AgRu3 (Pm-3m)

This crystal was derived from Pt (Fm-3m) by replacing Pt by Ru, then replacing 25% of the Ru by Rh in an ordered pattern, then replacing Rh by Ag.

The geometry is from PBEsol (VASP, 450 eV cutoff) under symmetry constraints. Values from the machine-learned potential PET-OMat-S and r2SCAN (our DFT code) follow a separate relaxation.

Computing times, on virtual CPUs of a shared Intel Xeon (Granite Rapids) server
Method | k-points | One run
PBEsol (VASP) | 10×10×10 | not given
r2SCAN (our DFT code) | 10×10×10 | 62 s on 1 CPU
PET-OMat-S | n/a | under 1 s on 1 CPU
One run is the wall time to compute the 4-atom cell from scratch, at fixed geometry with those k-points, plus any analysis of its bands, orbitals and charges, which differs between methods.

A machine-learned potential finds that this structure, once disturbed, distorts and gains at least 67 meV per atom. The density of states is a broadened average over interpolated bands, and can be 20% or more from the value at the Fermi level itself. Bulk AgRu3 was computed with parallel spins. At its relaxed geometry under PBEsol, the lower of two antiparallel starts ends within 15 meV per magnetic atom, so the true order is left open.

data_AgRu3
_symmetry_space_group_name_H-M 'Pm-3m'
_symmetry_Int_Tables_number 221
_cell_length_a 3.835
_cell_length_b 3.835
_cell_length_c 3.835
_cell_angle_alpha 90
_cell_angle_beta 90
_cell_angle_gamma 90
loop_
_atom_site_label
_atom_site_fract_x
_atom_site_fract_y
_atom_site_fract_z
Ag1 0 0 0
Ru1 0 0.5 0.5

At 0 K, PBEsol finds no imaginary vibration at the zone centre, though PET-OMat-S finds it unstable, with imaginary vibration in a supercell of 32 atoms (down to 58i cm⁻¹). In PBEsol it is unstable against its elements.

Property | Method and value
Formation energy (eV/atom) | PBEsol gives 0.618, PET-OMat-S gives 0.607
Spin moment per atom (μB) | PBEsol gives 0.39, r2SCAN gives 0.98
Volume per atom (Å³) | PBEsol gives 14.11, PET-OMat-S gives 14.63
Bulk modulus (GPa) | PBEsol gives 265, PET-OMat-S gives 233
Density of states at E_F (states/eV per atom) | PBEsol gives 1.46, r2SCAN gives 0.81

It has no band gap in PBEsol, and the states at the Fermi level are mainly Ru d. Local-orbital LDA in the program SIESTA disagrees on the spin moment per atom, giving 0.00 μB.